Relaxed structures: ZrPbSi2O8

Hydrostatic pressure was applied to ZrPbSi2O8. The atoms and the lattice relaxed at each pressure.

ZrPbSi2O8 (Pmmm), at 2.5 GPa, relaxed in PBE (Quantum ESPRESSO):
{"group": "Pmmm", "cell": {"a": 3.008, "b": 6.55, "c": 6.686}, "sites": [["O", "2m", 0, 0.2694, 0], ["O", "2n", 0, 0.1732, 0.5], ["O", "2s", 0.5, 0, 0.1877], ["O", "2t", 0.5, 0.5, 0.3056], ["Pb", "1f", 0.5, 0.5, 0], ["Si", "1a", 0, 0, 0], ["Si", "1d", 0.5, 0, 0.5], ["Zr", "1g", 0, 0.5, 0.5]]}

ZrPbSi2O8 (Pmmm), at 5 GPa, relaxed in PBE (Quantum ESPRESSO):
{"group": "Pmmm", "cell": {"a": 3.004, "b": 6.517, "c": 6.645}, "sites": [["O", "2m", 0, 0.2691, 0], ["O", "2n", 0, 0.1735, 0.5], ["O", "2s", 0.5, 0, 0.189], ["O", "2t", 0.5, 0.5, 0.3053], ["Pb", "1f", 0.5, 0.5, 0], ["Si", "1a", 0, 0, 0], ["Si", "1d", 0.5, 0, 0.5], ["Zr", "1g", 0, 0.5, 0.5]]}

ZrPbSi2O8 (Pmmm), at 7.5 GPa, relaxed in PBE (Quantum ESPRESSO):
{"group": "Pmmm", "cell": {"a": 2.999, "b": 6.488, "c": 6.608}, "sites": [["O", "2m", 0, 0.2689, 0], ["O", "2n", 0, 0.1738, 0.5], ["O", "2s", 0.5, 0, 0.1901], ["O", "2t", 0.5, 0.5, 0.305], ["Pb", "1f", 0.5, 0.5, 0], ["Si", "1a", 0, 0, 0], ["Si", "1d", 0.5, 0, 0.5], ["Zr", "1g", 0, 0.5, 0.5]]}

ZrPbSi2O8 (Pmmm), at 10 GPa, relaxed in PBE (Quantum ESPRESSO):
{"group": "Pmmm", "cell": {"a": 2.994, "b": 6.46, "c": 6.574}, "sites": [["O", "2m", 0, 0.2686, 0], ["O", "2n", 0, 0.174, 0.5], ["O", "2s", 0.5, 0, 0.191], ["O", "2t", 0.5, 0.5, 0.3048], ["Pb", "1f", 0.5, 0.5, 0], ["Si", "1a", 0, 0, 0], ["Si", "1d", 0.5, 0, 0.5], ["Zr", "1g", 0, 0.5, 0.5]]}
